Tetragonal La5Mn4AuAl15 from first principles

The starting structure is that of La5AuCu4Al15 (I4mm), with Cu replaced by Mn.

VASP relaxed the atoms and the lattice in PBE, with PBE PAW potentials (Al, Mn_pv, La, Au), a 520 eV cutoff, Gaussian smearing of 0.1 eV and 6×6×6 k-points along the computed cell's own vectors. The spins are collinear and spin–orbit coupling is left out, so no moment has an orbital part. An atom's moment is the part within a sphere round it, so the atoms' moments needn't add up to the cell's. In a test, such moments on V to Ni lay typically 0.2 to 0.4 μB from measured ordered moments. In a test, a search of spin orders like the one below ended with antiparallel spins for three in four known antiferromagnets, and with parallel ones for seven in eight ferromagnets.

Computing times, on virtual CPUs of a shared server
Method | k-points | Work | Runs | Total CPU time
PBE (VASP) | 6×6×6 | 1 cell of 25 atoms, relaxed | 5 | 17 h
A total includes any relaxation, mostly from another method's geometry, and further runs for band edges, spin states, other properties or references, whose cells and meshes can differ.

The PBE formation energy is against the pure elements, each relaxed by the same method, and has no fitted corrections. In a test on known compounds, such values lay typically 0.05 eV per atom from measured enthalpies, and over 0.18 in one case of ten. It doesn't show whether the crystal is stable against other compounds.

The crystal is tetragonal (I4mm). Its 25-atom cell in POSCAR format:
La5Mn4AuAl15
1.0
0 -4.3115 0
-4.3115 0 0
2.1558 -2.1558 -27.9868
Al Mn La Au
15 4 5 1
Direct
0.0499 0.4501 0.9001
0.6499 0.8501 0.7003
0.25 0.25 0.5001
0.8501 0.6499 0.2998
0.4498 0.0502 0.1005
0.5499 0.9501 0.9001
0.1499 0.3501 0.7003
0.75 0.75 0.5001
0.3501 0.1499 0.2998
0.9498 0.5502 0.1005
0.0797 0.9203 0.8406
0.6797 0.3203 0.6405
0.2798 0.7202 0.4404
0.8796 0.1204 0.2408
0.4794 0.5206 0.0411
0.5247 0.4753 0.9505
0.1245 0.8755 0.751
0.7246 0.2754 0.5509
0.3246 0.6754 0.3507
0.9992 0.0008 0.0016
0.5988 0.4012 0.8024
0.1989 0.8011 0.6021
0.799 0.201 0.4019
0.3975 0.6025 0.2051
0.9246 0.0754 0.1509

Spin moments in μB, in the same order of atoms:
PBE: −0.02 −0.02 −0.02 −0.02 0.01 −0.02 −0.02 −0.02 −0.02 0.01 0.01 0.00 0.00 0.02 −0.02 3.28 3.25 3.26 3.24 0.01 0.00 0.00 0.00 −0.01 0.01

Property | Method and value
Net spin moment of the 25-atom cell | PBE gives 14.12 μB
Formation energy | PBE gives −0.333 eV/atom
Volume | PBE gives 20.81 Å³ per atom

In PBE the state given has parallel spins, and no gap or one of under 0.1 eV. Its spins started with sizes of 4 μB on Mn. The crystal was first relaxed from a start with parallel spins, and two other patterns of signs were then tried at that geometry. The first state is the one given. The nearest other had antiparallel spins that don't cancel, with a net moment of 6.95 μB for this cell, and lay 14 meV per atom of Mn above it. An order that wasn't tried may lie lower. The relaxation kept the symmetry of the atoms and their starting spins. Any distortions of under 0.02 Å were then averaged out.